Relaxed structures: HfSnTe4

The amount of Cl in HfSnTe4 was varied, by putting it in place of one Te atom (next to 2 Hf and 1 Sn) in cells of 24 and 12 atoms. In each cell the atoms and the lattice relaxed.

Cl substituting for Te (next to 2 Hf and 1 Sn) in HfSnTe4 (Imma), 6.25% Cl, relaxed in r2SCAN:
24
Lattice="0 -7.9386 0 8.3025 0 -0.0352 -0.0516 0 12.2341" pbc="T T T"
Hf 4.062 -7.913 -0.018
Te 1.993 -5.954 0.003
Hf 4.062 -3.995 -0.018
Te 6.208 -1.985 0.182
Sn 6.231 -5.954 2.939
Te 4.149 -3.808 2.878
Te 4.149 -0.161 2.878
Sn 2.054 -5.954 3.11
Te -0.013 -3.81 3.164
Te -0.013 -0.159 3.164
Te 6.194 -5.954 5.994
Hf 8.27 -3.969 6.019
Hf 8.27 0 6.019
Te 2.073 -1.985 6.08
Cl 6.603 -1.985 6.078
Te 2.026 -5.954 6.174
Te 8.203 -7.836 8.934
Te 8.203 -4.072 8.934
Sn 2.014 -1.985 9.1
Te 4.153 -7.851 9.305
Te 4.153 -4.057 9.305
Sn 6.227 -1.985 9.593
Te 1.959 -1.985 12.149
Te 6.136 -5.954 12.151

Cl substituting for Te (next to 2 Hf and 1 Sn) in HfSnTe4 (Imma), 6.25% Cl, relaxed in PBEsol:
24
Lattice="0 -7.684 0 8.1489 0 0.0142 0.0215 0 12.0923" pbc="T T T"
Hf 3.971 -7.664 0.016
Te 1.889 -5.763 0.035
Hf 3.971 -3.862 0.016
Te 6.126 -1.921 0.288
Sn 6.126 -5.763 2.818
Te 4.088 -3.609 2.879
Te 4.088 -0.233 2.879
Sn 2.037 -5.763 3.126
Te 8.151 -3.54 3.156
Te 8.151 -0.302 3.156
Te 6.049 -5.763 5.921
Te 2.096 -1.921 5.942
Hf 8.105 -7.68 6.01
Hf 8.105 -3.846 6.01
Te 2.054 -5.763 6.179
Cl 6.445 -1.921 6.211
Te 8.155 -7.502 8.895
Te 8.155 -4.024 8.895
Sn 2.101 -1.921 8.925
Te 4.171 -7.516 9.212
Te 4.171 -4.01 9.212
Sn 6.197 -1.921 9.558
Te 6.136 -5.763 11.921
Te 1.932 -1.921 11.97

Cl substituting for Te (next to 2 Hf and 1 Sn) in HfSnTe4 (Imma), 12.5% Cl, relaxed in r2SCAN:
12
Lattice="0 8.0068 0 -8.2049 0 0.0506 4.0665 4.0034 6.129" pbc="T T T"
Te -2.079 6.005 0.209
Te -4.193 4.117 2.871
Te -4.193 7.894 2.871
Sn -2.094 2.002 2.977
Te -0.009 4.116 3.204
Te -0.009 7.894 3.204
Sn 2.035 10.009 3.49
Te -2.129 10.009 6.032
Hf -0.094 4.027 6.105
Te 2.016 6.005 6.087
Hf -0.094 7.984 6.105
Cl -1.75 6.005 6.155

Cl substituting for Te (next to 2 Hf and 1 Sn) in HfSnTe4 (Imma), 12.5% Cl, relaxed in PBEsol:
12
Lattice="0 7.7062 0 -8.0933 0 0.0082 4.0426 3.8531 6.0943" pbc="T T T"
Cl -5.776 1.927 0.134
Te -2.003 5.78 0.229
Te -4.107 4.075 2.824
Te -4.107 7.485 2.824
Sn -2.042 1.927 2.879
Te 0.003 4.076 3.173
Te 0.003 7.483 3.173
Sn 2.025 9.633 3.471
Te -2.124 9.633 5.934
Hf -0.075 3.867 6.044
Te 2.063 5.78 5.976
Hf -0.075 7.692 6.044
